Relaxed structures: Al2NP

In Al2NP, one N atom in 9 was replaced by C, O or Ge. All runs used one cell of 36 atoms, in which the atoms and the lattice relaxed.

C substituting for N in Al2NP (P3m1), 1 in 9, relaxed in LDA (VASP):
{"group": "R3m", "cell": {"a": 10.228, "c": 17.48}, "sites": [["Al", "3a", 0, 0, 0.129], ["Al", "3a", 0, 0, 0.4609], ["Al", "3a", 0, 0, 0.7959], ["Al", "9b", 0.2213, 0.1106, 0.9325], ["Al", "9b", 0.2218, 0.4435, 0.9308], ["Al", "9b", 0.2219, 0.4437, 0.2641], ["Al", "18c", 0.0024, 0.3343, 0.4628], ["C", "3a", 0, 0, 0.9062], ["N", "3a", 0, 0, 0.2371], ["N", "3a", 0, 0, 0.569], ["N", "18c", 0.0028, 0.3345, 0.2371], ["P", "9b", 0.2213, 0.4425, 0.7354], ["P", "9b", 0.2214, 0.1107, 0.7316], ["P", "9b", 0.2215, 0.443, 0.0665]]}

O substituting for N in Al2NP (P3m1), 1 in 9, spin-polarized, relaxed in LDA (VASP):
36
Lattice="0 6.1037 5.6711 -5.1616 3.0641 -5.684 -5.1616 -3.0641 5.684" pbc="T T T"
Al -5.21 2.9 -3.041
P -5.199 3.015 -0.693
Al -3.451 4.064 0.225
Al -5.164 7.123 0.239
Al -5.182 0.997 0.317
Al -1.72 0.997 0.317
Al -6.888 4.151 0.259
Al -8.613 0.979 0.418
O -8.613 0.361 2.133
N -3.451 4.097 2.108
N -6.859 4.266 2.142
N -5.196 7.092 2.131
N -5.19 0.985 2.196
N -1.712 0.985 2.196
Al -6.854 -0.164 2.643
Al -5.174 3.103 2.582
Al -1.728 3.103 2.582
Al -8.613 3.547 2.605
Al -3.451 6.091 2.587
Al -6.876 6.194 2.622
Al -3.451 0.009 2.681
P -8.613 3.008 4.887
P -5.155 3.073 4.91
P -1.747 3.073 4.91
P -3.451 6.126 4.932
P -6.864 -0.049 4.991
P -6.92 6.105 4.978
P -3.451 -0.06 5.082
Al -5.176 1.087 5.943
Al -6.9 4.059 5.923
Al -3.451 4.12 5.95
N -5.205 1.202 7.826
N -6.868 4.027 7.815
N -3.451 4.115 7.84
Al -5.188 3.13 8.306
P -5.144 3.041 10.662

Ge substituting for N in Al2NP (P3m1), 1 in 9, relaxed in LDA (VASP):
{"group": "R3m", "cell": {"a": 10.406, "c": 17.559}, "sites": [["Al", "3a", 0, 0, 0.1149], ["Al", "3a", 0, 0, 0.4608], ["Al", "3a", 0, 0, 0.7906], ["Al", "9b", 0.2038, 0.4075, 0.9387], ["Al", "9b", 0.2212, 0.1106, 0.9287], ["Al", "9b", 0.2217, 0.4434, 0.2627], ["Al", "18c", 0.0057, 0.3339, 0.7966], ["Ge", "3a", 0, 0, 0.2481], ["N", "3a", 0, 0, 0.5692], ["N", "3a", 0, 0, 0.8997], ["N", "18c", 0.0126, 0.3411, 0.5702], ["P", "9b", 0.2189, 0.4379, 0.0744], ["P", "9b", 0.2195, 0.439, 0.7282], ["P", "9b", 0.2203, 0.4406, 0.3991]]}
